BaAsTe2F (C2/m)

BaAsTe2F was built from BaSbSe2F (P-1) by replacing Se by Te, then replacing Sb by As.

Our DFT code relaxed the cell in r2SCAN+D3(BJ), with our DFT code's soft PAW datasets, plane waves to 500 eV, Gaussian smearing of 0.02 eV. A copy was also relaxed with the hybrid HSE06+D3(BJ) (our DFT code) and rVV10 (our DFT code).

Computing times, on virtual CPUs of a shared AMD EPYC server
Method | k-points | One run
r2SCAN+D3(BJ) (our DFT code) | 6×6×2 | 84 s on 1 CPU
r2SCAN+D3(BJ) (VASP) | 6×6×2 | not given
rVV10 (our DFT code) | 6×6×2 | 58 s on 1 CPU
r2SCAN-L (VASP) | 6×6×2 | not given
LAK (VASP) | 6×6×2 | not given
HSE06+D3(BJ) (our DFT code) | 4×4×1 | 88 s on 1 CPU
One run is the wall time to compute the 10-atom cell from scratch, at fixed geometry with those k-points, plus any analysis of its bands, orbitals and charges, which differs between methods. Semilocal runs correct the energies, forces and stresses of HSE06+D3(BJ) (our DFT code) for a coarse k-mesh, and a single run's time leaves them out.

A machine-learned potential finds that this structure, once disturbed, distorts and gains at least 9 meV per atom. Spin-orbit coupling is left out of the properties listed below, though the crystal holds Te. HSE06+D3(BJ) (our DFT code): In tests on layered crystals, this functional made a layer's own lattice about 1% too small, and put the layers about 3% too close. The HSE06+D3(BJ) k-mesh is coarse, which can put its gap about 0.05 eV off.

data_BaAsTe2F
_symmetry_space_group_name_H-M 'C2/m'
_symmetry_Int_Tables_number 12
_cell_length_a 6.237
_cell_length_b 6.006
_cell_length_c 15.613
_cell_angle_alpha 90
_cell_angle_beta 93.47
_cell_angle_gamma 90
loop_
_atom_site_label
_atom_site_fract_x
_atom_site_fract_y
_atom_site_fract_z
F1 0 0.2486 0
Te1 0.2488 0 0.5993
Te2 0.2775 0 0.2048
As1 0.3323 0 0.3695
Ba1 0.7631 0 0.0978

Ba has 4 F at 2.65 Å.

Band gap (eV): r2SCAN+D3(BJ) gives 0.28, HSE06+D3(BJ) gives 0.40, rVV10 gives 0.09
Formation energy (eV/atom): r2SCAN+D3(BJ) gives −1.629, HSE06+D3(BJ) gives −1.574, rVV10 gives −1.529
Volume per atom (Å³): r2SCAN+D3(BJ) gives 29.19, HSE06+D3(BJ) gives 27.55, rVV10 gives 30.15
Harmonic-mean electron mass (m_e): HSE06+D3(BJ) gives 0.057
Harmonic-mean hole mass (m_e): HSE06+D3(BJ) gives 0.07
Highest TO phonon at Γ (cm⁻¹): rVV10 gives 267

At 0 K, rVV10 finds it unstable, with imaginary vibration at the zone centre (down to 44i cm⁻¹).